Relaxed structures: Au2P3

In Au2P3, one P atom in 18 (3-fold site) was replaced by C, As or Se. All runs used one cell of 30 atoms, in which the atoms and the lattice relaxed.

C substituting for P (3-fold site) in Au2P3 (C2/m), 1 in 18, relaxed in r2SCAN (VASP):
30
Lattice="1.5264 -7.1809 4.4638 1.5264 7.1809 4.4638 -7.224 0 4.4192" pbc="T T T"
P -2.505 0 2.063
P 0.824 -1.523 3.517
P 0.824 1.523 3.517
Au 1.508 -5.625 4.41
Au -1.373 -1.487 4.407
Au -1.373 1.487 4.407
Au 1.508 5.625 4.41
P -0.651 -5.432 5.232
P -0.651 5.432 5.232
P -3.566 -1.716 5.278
P -3.566 1.716 5.278
P 1.924 0 6.544
Au -6.454 -3.467 6.588
P -4.072 0 6.631
Au -6.454 3.467 6.588
Au -3.552 -3.603 6.665
Au -0.628 -3.592 6.675
Au -3.552 3.603 6.665
Au -0.628 3.592 6.675
P -0.282 0 6.824
C -5.788 0 7.199
P -3.514 -5.445 8.117
P -0.633 -1.748 8.111
P -0.633 1.748 8.111
P -3.514 5.445 8.117
Au -2.809 -1.586 8.921
Au -2.809 1.586 8.921
P -5.009 -1.779 9.679
P -5.009 1.779 9.679
P -1.656 0 11.274

C substituting for P (3-fold site) in Au2P3 (C2/m), 1 in 18, relaxed in PBEsol (VASP):
30
Lattice="1.4474 -7.2086 4.329 1.4474 7.2086 4.329 -7.2252 0 4.414" pbc="T T T"
P -2.499 0 2.135
P 0.756 -1.523 3.396
P 0.756 1.523 3.396
Au 1.418 -5.679 4.252
Au -1.424 -1.483 4.311
Au -1.424 1.483 4.311
Au 1.418 5.679 4.252
P -0.704 -5.469 5.136
P -0.704 5.469 5.136
P -3.594 -1.712 5.22
P -3.594 1.712 5.22
P 1.834 0 6.445
Au -3.618 -3.622 6.542
Au -0.72 -3.604 6.514
Au -6.494 -3.473 6.51
Au -6.494 3.473 6.51
Au -3.618 3.622 6.542
Au -0.72 3.604 6.514
P -4.1 0 6.62
P -0.397 0 6.57
C -5.844 0 7.09
P -3.622 -5.484 7.935
P -0.766 -1.738 7.889
P -0.766 1.738 7.889
P -3.622 5.484 7.935
Au -2.919 -1.562 8.738
Au -2.919 1.562 8.738
P -5.094 -1.78 9.545
P -5.094 1.78 9.545
P -1.832 0 10.917

As substituting for P (3-fold site) in Au2P3 (C2/m), 1 in 18, relaxed in r2SCAN (VASP):
30
Lattice="1.5064 -7.2344 4.5246 1.5064 7.2344 4.5246 -7.3351 0 4.5538" pbc="T T T"
P -2.54 0 2.113
Au 0.762 -3.657 2.292
Au 0.762 3.657 2.292
P 0.738 -1.835 3.765
P 0.738 1.835 3.765
Au -1.443 -1.635 4.562
Au -1.443 1.635 4.562
P -0.687 -5.47 5.34
P -3.636 -1.766 5.345
P -3.636 1.766 5.345
P -0.687 5.47 5.34
P -3.961 0 6.623
P 1.904 0 6.623
Au -3.631 -3.614 6.802
Au -0.684 -3.622 6.8
Au -3.631 3.614 6.802
Au -0.684 3.622 6.8
As -6.318 0 6.885
P -0.331 0 6.948
P -0.683 -1.764 8.249
P -0.683 1.764 8.249
P -3.628 -5.467 8.252
P -3.628 5.467 8.252
Au -5.826 -5.629 9.067
Au -2.877 -1.584 9.063
Au -2.877 1.584 9.063
Au -5.826 5.629 9.067
P -5.068 -1.762 9.886
P -5.068 1.762 9.886
P -1.766 0 11.483

As substituting for P (3-fold site) in Au2P3 (C2/m), 1 in 18, relaxed in PBEsol (VASP):
30
Lattice="1.4265 -7.2442 4.4077 1.4265 7.2442 4.4077 -7.322 0 4.5613" pbc="T T T"
Au 0.721 -3.659 2.234
P -2.508 0 2.185
Au 0.721 3.659 2.234
P 0.659 -1.824 3.654
P 0.659 1.824 3.654
Au -1.493 -1.61 4.493
Au -1.493 1.61 4.493
P -0.738 -5.489 5.257
P -3.66 -1.753 5.313
P -3.66 1.753 5.313
P -0.738 5.489 5.257
P 1.805 0 6.539
P -3.986 0 6.632
Au -3.688 -3.619 6.711
Au -0.773 -3.629 6.667
As -6.368 0 6.75
P -0.457 0 6.718
Au -3.688 3.619 6.711
Au -0.773 3.629 6.667
P -3.719 -5.49 8.102
P -0.811 -1.754 8.058
P -0.811 1.754 8.058
P -3.719 5.49 8.102
Au -5.898 -5.653 8.938
Au -2.975 -1.56 8.916
Au -2.975 1.56 8.916
Au -5.898 5.653 8.938
P -5.138 -1.751 9.776
P -5.138 1.751 9.776
P -1.921 0 11.182

Se substituting for P (3-fold site) in Au2P3 (C2/m), 1 in 18, relaxed in r2SCAN (VASP):
30
Lattice="1.5049 -7.2335 4.5468 1.5049 7.2335 4.5468 -7.3574 0 4.5868" pbc="T T T"
P -2.563 0 2.12
P 0.704 -1.92 3.839
P 0.704 1.92 3.839
Au 1.487 -5.631 4.515
Au 1.487 5.631 4.515
Au -1.471 -1.702 4.584
Au -1.471 1.702 4.584
P -3.664 -1.795 5.345
P -3.664 1.795 5.345
P -0.694 -5.467 5.372
P -0.694 5.467 5.372
P -3.829 0 6.591
P 1.891 0 6.657
Au -3.654 -3.613 6.838
Au -0.697 -3.619 6.827
Au -3.654 3.613 6.838
Au -0.697 3.619 6.827
P -0.347 0 6.995
Se -6.232 0 7.123
P -3.673 -5.472 8.279
P -0.695 -1.772 8.29
P -0.695 1.772 8.29
P -3.673 5.472 8.279
Au -2.894 -1.598 9.107
Au -2.894 1.598 9.107
P -5.082 -1.766 9.953
P -5.082 1.766 9.953
Au -5.087 -3.583 11.421
Au -5.087 3.583 11.421
P -1.793 0 11.528

Se substituting for P (3-fold site) in Au2P3 (C2/m), 1 in 18, relaxed in PBEsol (VASP):
30
Lattice="1.4272 -7.2581 4.422 1.4272 7.2581 4.422 -7.3226 0 4.575" pbc="T T T"
P -2.536 0 2.185
P 0.638 -1.905 3.709
P 0.638 1.905 3.709
Au 1.405 -5.678 4.371
Au 1.405 5.678 4.371
Au -1.511 -1.595 4.502
Au -1.511 1.595 4.502
P -0.737 -5.498 5.284
P -3.68 -1.778 5.315
P -3.68 1.778 5.315
P -0.737 5.498 5.284
P -3.888 0 6.631
P 1.806 0 6.56
Au -3.685 -3.633 6.726
Au -0.773 -3.628 6.674
Au -3.685 3.633 6.726
Au -0.773 3.628 6.674
P -0.452 0 6.759
Se -6.269 0 6.91
P -3.74 -5.509 8.11
P -0.802 -1.766 8.081
P -0.802 1.766 8.081
P -3.74 5.509 8.11
Au -2.974 -1.572 8.923
Au -2.974 1.572 8.923
P -5.129 -1.753 9.809
P -5.129 1.753 9.809
Au -5.173 -3.585 11.226
P -1.935 0 11.203
Au -5.173 3.585 11.226
